Relaxed structures: CaYRhPd

In CaYRhPd, one Pd atom in 8 was replaced by Li, Ni or Au. All runs used one cell of 32 atoms, in which the atoms and the lattice relaxed.

Li substituting for Pd in CaYRhPd (F-43m), 1 in 8, relaxed in r2SCAN:
{"group": "F-43m", "cell": {"a": 13.819}, "sites": [["Ca", "16e", 0.124, 0.124, 0.624], ["Ca", "16e", 0.1261, 0.1261, 0.1261], ["Li", "4a", 0, 0, 0], ["Pd", "4b", 0, 0, 0.5], ["Pd", "24g", 0.0005, 0.25, 0.25], ["Rh", "4c", 0.25, 0.25, 0.25], ["Rh", "4d", 0.25, 0.25, 0.75], ["Rh", "24f", 0, 0, 0.2478], ["Y", "16e", 0.1254, 0.1254, 0.3746], ["Y", "16e", 0.1286, 0.1286, 0.8714]]}

Li substituting for Pd in CaYRhPd (F-43m), 1 in 8, relaxed in PBEsol:
{"group": "F-43m", "cell": {"a": 13.675}, "sites": [["Ca", "16e", 0.1241, 0.1241, 0.6241], ["Ca", "16e", 0.1259, 0.1259, 0.1259], ["Li", "4a", 0, 0, 0], ["Pd", "4b", 0, 0, 0.5], ["Pd", "24g", 0.0006, 0.25, 0.25], ["Rh", "4c", 0.25, 0.25, 0.25], ["Rh", "4d", 0.25, 0.25, 0.75], ["Rh", "24f", 0, 0, 0.2481], ["Y", "16e", 0.1254, 0.1254, 0.3746], ["Y", "16e", 0.1285, 0.1285, 0.8715]]}

Ni substituting for Pd in CaYRhPd (F-43m), 1 in 8, relaxed in r2SCAN:
{"group": "F-43m", "cell": {"a": 13.757}, "sites": [["Ca", "16e", 0.1242, 0.1242, 0.1242], ["Ca", "16e", 0.1256, 0.1256, 0.6256], ["Ni", "4a", 0, 0, 0], ["Pd", "4b", 0, 0, 0.5], ["Pd", "24g", 0, 0.25, 0.75], ["Rh", "4c", 0.25, 0.25, 0.25], ["Rh", "4d", 0.25, 0.25, 0.75], ["Rh", "24f", 0, 0, 0.2498], ["Y", "16e", 0.1233, 0.1233, 0.8767], ["Y", "16e", 0.1251, 0.1251, 0.3749]]}

Ni substituting for Pd in CaYRhPd (F-43m), 1 in 8, relaxed in PBEsol:
{"group": "F-43m", "cell": {"a": 13.616}, "sites": [["Ca", "16e", 0.1242, 0.1242, 0.1242], ["Ca", "16e", 0.1256, 0.1256, 0.6256], ["Ni", "4a", 0, 0, 0], ["Pd", "4b", 0, 0, 0.5], ["Pd", "24g", 0, 0.25, 0.75], ["Rh", "4c", 0.25, 0.25, 0.25], ["Rh", "4d", 0.25, 0.25, 0.75], ["Rh", "24f", 0, 0, 0.2501], ["Y", "16e", 0.1232, 0.1232, 0.8768], ["Y", "16e", 0.1251, 0.1251, 0.3749]]}

Au substituting for Pd in CaYRhPd (F-43m), 1 in 8, relaxed in r2SCAN:
{"group": "F-43m", "cell": {"a": 13.808}, "sites": [["Au", "4a", 0, 0, 0], ["Ca", "16e", 0.1246, 0.1246, 0.6246], ["Ca", "16e", 0.1258, 0.1258, 0.1258], ["Pd", "4b", 0, 0, 0.5], ["Pd", "24g", 0.0001, 0.25, 0.75], ["Rh", "4c", 0.25, 0.25, 0.25], ["Rh", "4d", 0.25, 0.25, 0.75], ["Rh", "24f", 0, 0, 0.2505], ["Y", "16e", 0.1249, 0.1249, 0.3751], ["Y", "16e", 0.1264, 0.1264, 0.8736]]}

Au substituting for Pd in CaYRhPd (F-43m), 1 in 8, relaxed in PBEsol:
{"group": "F-43m", "cell": {"a": 13.668}, "sites": [["Au", "4a", 0, 0, 0], ["Ca", "16e", 0.1246, 0.1246, 0.6246], ["Ca", "16e", 0.1258, 0.1258, 0.1258], ["Pd", "4b", 0, 0, 0.5], ["Pd", "24g", 0.0001, 0.25, 0.75], ["Rh", "4c", 0.25, 0.25, 0.25], ["Rh", "4d", 0.25, 0.25, 0.75], ["Rh", "24f", 0, 0, 0.2504], ["Y", "16e", 0.1249, 0.1249, 0.3751], ["Y", "16e", 0.1264, 0.1264, 0.8736]]}
